Relaxed structures: InVN2Cl2

Biaxial strain was applied to InVN2Cl2 in the (100) plane. Positive strain is tensile. Indices refer to the conventional cell of the ordered crystal (Cm). The atoms and the rest of the lattice relaxed, so that the only stress is the imposed one.

InVN2Cl2 (Cm), -1% biaxial strain in the (100) plane, relaxed in PBE+D3(BJ) (GPAW):
{"group": "Cm", "cell": {"a": 17.158, "b": 3.294, "c": 3.929, "beta": 90.49}, "sites": [["Cl", "2a", 0.1731, 0, 0.6154], ["Cl", "2a", 0.346, 0, 0.1241], ["In", "2a", 0.0637, 0.5, 0.6197], ["N", "2a", 0.0169, 0.5, 0.1215], ["N", "2a", 0.4533, 0.5, 0.6335], ["V", "2a", 0.449, 0.5, 0.0518]]}

InVN2Cl2 (Cm), -2% biaxial strain in the (100) plane, relaxed in PBE+D3(BJ) (GPAW):
{"group": "Cm", "cell": {"a": 17.284, "b": 3.261, "c": 3.889, "beta": 90.49}, "sites": [["Cl", "2a", 0.1738, 0, 0.6159], ["Cl", "2a", 0.3458, 0, 0.1245], ["In", "2a", 0.0646, 0.5, 0.6207], ["N", "2a", 0.017, 0.5, 0.122], ["N", "2a", 0.4525, 0.5, 0.6304], ["V", "2a", 0.4483, 0.5, 0.0525]]}

InVN2Cl2 (Cm), -3% biaxial strain in the (100) plane, relaxed in PBE+D3(BJ) (GPAW):
{"group": "Cm", "cell": {"a": 17.41, "b": 3.228, "c": 3.85, "beta": 90.49}, "sites": [["Cl", "2a", 0.1745, 0, 0.6163], ["Cl", "2a", 0.3456, 0, 0.1248], ["In", "2a", 0.0655, 0.5, 0.6217], ["N", "2a", 0.017, 0.5, 0.1225], ["N", "2a", 0.4517, 0.5, 0.6274], ["V", "2a", 0.4477, 0.5, 0.0534]]}

InVN2Cl2 (Cm), -3% biaxial strain in the (100) plane, other dimensions held, relaxed in PBE+D3(BJ) (GPAW):
{"group": "Cm", "cell": {"a": 17.032, "b": 3.228, "c": 3.85, "beta": 90.46}, "sites": [["Cl", "2a", 0.1776, 0, 0.616], ["Cl", "2a", 0.3429, 0, 0.126], ["In", "2a", 0.0666, 0.5, 0.6213], ["N", "2a", 0.0174, 0.5, 0.1223], ["N", "2a", 0.4507, 0.5, 0.6271], ["V", "2a", 0.4469, 0.5, 0.0533]]}
